Relaxed structures: Bi3Sb

In Bi3Sb, every Bi atom was replaced by P, As or Pb. Each began in the structure of Bi3Sb, and the atoms and the lattice relaxed within its symmetry.

P3Sb (Pm), relaxed in PBEsol (VASP) (doubtful):
{"group": "Pm", "cell": {"a": 4.074, "b": 3.635, "c": 5.524, "beta": 98.65}, "sites": [["P", "1a", 0.4461, 0, 0.7485], ["P", "1b", 0.0809, 0.5, 0.7087], ["P", "1b", 0.967, 0.5, 0.2997], ["Sb", "1a", 0.506, 0, 0.2431]]}

As3Sb (Pm), relaxed in PBEsol (VASP):
{"group": "Pm", "cell": {"a": 4.162, "b": 3.922, "c": 5.731, "beta": 94.33}, "sites": [["As", "1a", 0.4511, 0, 0.7578], ["As", "1b", 0.051, 0.5, 0.724], ["As", "1b", 0.974, 0.5, 0.2814], ["Sb", "1a", 0.5239, 0, 0.2368]]}

Pb3Sb (Pm), unstable to distortion according to a learned potential, relaxed in PBEsol (VASP):
{"group": "Pm", "cell": {"a": 3.299, "b": 5.722, "c": 6.246, "beta": 90.61}, "sites": [["Pb", "1a", 0.6587, 0, 0.654], ["Pb", "1b", 0.2412, 0.5, 0.8515], ["Pb", "1b", 0.7411, 0.5, 0.3363], ["Sb", "1a", 0.3591, 0, 0.1582]]}
